Relaxed structures: ScIn2Se4

Sheets with different numbers of (0001) layers were taken from layered ScIn2Se4, stacked as in the bulk. Indices refer to the conventional cell of the ordered crystal (R-3m). Each sheet stands free in vacuum, and its atoms and in-plane lattice relaxed.

ScIn2Se4 (R-3m), relaxed in BEEF-vdW (VASP):
{"group": "R-3m", "cell": {"a": 4.141, "c": 41.982}, "sites": [["In", "6c", 0, 0, 0.2349], ["Sc", "3a", 0, 0, 0], ["Se", "6c", 0, 0, 0.1279], ["Se", "6c", 0, 0, 0.2994]]}

ScIn2Se4 (R-3m), relaxed in LDA (SIESTA):
{"group": "R-3m", "cell": {"a": 3.992, "c": 40.212}, "sites": [["In", "6c", 0, 0, 0.2326], ["Sc", "3a", 0, 0, 0], ["Se", "6c", 0, 0, 0.1327], ["Se", "6c", 0, 0, 0.2983]]}

A sheet of ScIn2Se4 (R-3m), 1 layer, relaxed in r2SCAN+D3(BJ) (VASP):
7
Lattice="4.0365 0 0 -2.0183 3.4957 0 0 0 23.7398" pbc="T T F"
Se 0 0 6.595
In 0 2.33 7.819
Se 0 2.33 10.431
Sc 0 0 11.87
Se 2.018 1.165 13.309
In 2.018 1.165 15.921
Se 0 0 17.145

A sheet of ScIn2Se4 (R-3m), 1 layer, relaxed in rev-vdW-DF2 (Quantum ESPRESSO):
7
Lattice="4.0526 0 0 -2.0263 3.5097 0 0 0 23.7398" pbc="T T F"
Se 0 0 6.534
In 0 2.34 7.788
Se 0 2.34 10.439
Sc 0 0 11.87
Se 2.026 1.17 13.301
In 2.026 1.17 15.952
Se 0 0 17.206

A sheet of ScIn2Se4 (R-3m), 1 layer, relaxed in BEEF-vdW (VASP):
7
Lattice="4.1372 0 0 -2.0686 3.5829 0 0 0 23.7398" pbc="T T F"
Se 0 0 6.517
In 0 2.389 7.746
Se 0 2.389 10.442
Sc 0 0 11.87
Se 2.069 1.194 13.298
In 2.069 1.194 15.994
Se 0 0 17.222

A sheet of ScIn2Se4 (R-3m), 1 layer, relaxed in LDA (SIESTA):
7
Lattice="3.9783 0 0 -1.9891 3.4453 0 0 0 23.7398" pbc="T T F"
Se 0 0 6.558
In 0 2.297 7.836
Se 0 2.297 10.453
Sc 0 0 11.87
Se 1.989 1.148 13.286
In 1.989 1.148 15.903
Se 0 0 17.182

A sheet of ScIn2Se4 (R-3m), 2 layers, relaxed in r2SCAN+D3(BJ) (VASP):
14
Lattice="4.0379 0 0 -2.019 3.4969 0 0 0 37.3502" pbc="T T F"
Se 0 0 6.599
In 0 2.331 7.819
Se 0 2.331 10.428
Sc 0 0 11.87
Se 2.019 1.166 13.304
In 2.019 1.166 15.93
Se 0 0 17.158
Se 2.019 1.166 20.192
In 0 0 21.421
Se 0 0 24.046
Sc 2.019 1.166 25.48
Se 0 2.331 26.922
In 0 2.331 29.531
Se 2.019 1.166 30.751

A sheet of ScIn2Se4 (R-3m), 2 layers, relaxed in rev-vdW-DF2 (Quantum ESPRESSO):
14
Lattice="4.0568 0 0 -2.0284 3.5133 0 0 0 37.3502" pbc="T T F"
Se 0 0 6.531
In 0 2.342 7.777
Se 0 2.342 10.422
Sc 0 0 11.856
Se 2.028 1.171 13.278
In 2.028 1.171 15.957
Se 0 0 17.225
Se 2.028 1.171 20.126
In 0 0 21.393
Se 0 0 24.072
Sc 2.028 1.171 25.494
Se 0 2.342 26.928
In 0 2.342 29.573
Se 2.028 1.171 30.819

A sheet of ScIn2Se4 (R-3m), 2 layers, relaxed in BEEF-vdW (VASP):
14
Lattice="4.1428 0 0 -2.0714 3.5877 0 0 0 37.3502" pbc="T T F"
Se 0 0 6.316
In 0 2.392 7.534
Se 0 2.392 10.223
Sc 0 0 11.652
Se 2.071 1.196 13.071
In 2.071 1.196 15.784
Se 0 0 17.019
Se 2.071 1.196 20.331
In 0 0 21.566
Se 0 0 24.279
Sc 2.071 1.196 25.698
Se 0 2.392 27.127
In 0 2.392 29.816
Se 2.071 1.196 31.034

A sheet of ScIn2Se4 (R-3m), 2 layers, relaxed in LDA (SIESTA):
14
Lattice="3.9856 0 0 -1.9928 3.4516 0 0 0 37.3502" pbc="T T F"
Se 0 0 6.665
In 0 2.301 7.936
Se 0 2.301 10.545
Sc 0 0 11.965
Se 1.993 1.151 13.369
In 1.993 1.151 16.018
Se 0 0 17.309
Se 1.993 1.151 20.041
In 0 0 21.333
Se 0 0 23.981
Sc 1.993 1.151 25.385
Se 0 2.301 26.805
In 0 2.301 29.414
Se 1.993 1.151 30.685
